Relaxed structures: RuRhO4

Films of RuRhO4 with (001) faces were cut to different thicknesses. Each has the bulk's composition, and bare surfaces. Indices refer to the conventional cell of the ordered crystal (P21/c). On the tetragonal axes of the simpler crystal in which Ru and Rh aren't told apart, (001) is of the type {101}. The in-plane lattice was held at the bulk's, and all atoms relaxed.

The (001) surface of RuRhO4 (P21/c), 5.1 Å film, relaxed in PBE (VASP):
12
Lattice="5.4962 0 0 0 4.5211 0 0 0 17.1759" pbc="T T F"
O 2.962 3.141 6.573
O 0.203 3.56 6.567
Ru 4.482 2.431 7.338
Rh 1.735 4.402 7.346
O 3.365 0.923 8.049
O 0.562 1.367 8.021
O 4.654 3.183 9.127
O 1.961 3.628 9.155
Ru 3.538 0.17 9.838
Rh 0.788 2.142 9.83
O 5.057 0.88 10.603
O 2.32 1.299 10.609

The (001) surface of RuRhO4 (P21/c), 7.7 Å film, relaxed in PBE (VASP):
18
Lattice="5.4962 0 0 0 4.5211 0 0 0 19.749" pbc="T T F"
O 2.956 3.16 6.582
O 0.182 3.571 6.58
Ru 4.465 2.409 7.331
Rh 1.72 4.428 7.335
O 3.363 0.917 8.072
O 0.568 1.388 8.067
O 4.648 3.155 9.102
O 1.94 3.652 9.132
Ru 3.514 0 9.874
Rh 0.766 2.261 9.874
O 5.089 0.869 10.617
O 2.38 1.366 10.647
O 0.964 3.133 11.682
O 3.665 3.604 11.677
Rh 5.308 0.093 12.414
Ru 2.563 2.112 12.418
O 1.35 0.95 13.169
O 4.072 1.362 13.167

The (001) surface of RuRhO4 (P21/c), 10.3 Å film, relaxed in PBE (VASP):
24
Lattice="5.4962 0 0 0 4.5211 0 0 0 22.322" pbc="T T F"
O 2.955 3.157 6.581
O 0.189 3.559 6.578
Ru 4.463 2.412 7.329
Rh 1.721 4.425 7.338
O 3.361 0.923 8.074
O 0.564 1.375 8.073
O 4.649 3.156 9.101
O 1.947 3.644 9.136
Ru 3.511 0.025 9.862
Rh 0.763 2.233 9.863
O 5.098 0.85 10.647
O 2.382 1.368 10.67
O 0.939 3.11 11.675
O 3.656 3.628 11.652
Ru 2.526 2.286 12.46
Rh 5.274 4.494 12.459
O 1.388 0.895 13.221
O 4.09 1.383 13.186
O 2.676 3.184 14.248
O 5.473 3.636 14.249
Ru 1.574 0.152 14.992
Rh 4.316 2.164 14.984
O 3.082 0.896 15.741
O 0.352 1.299 15.744
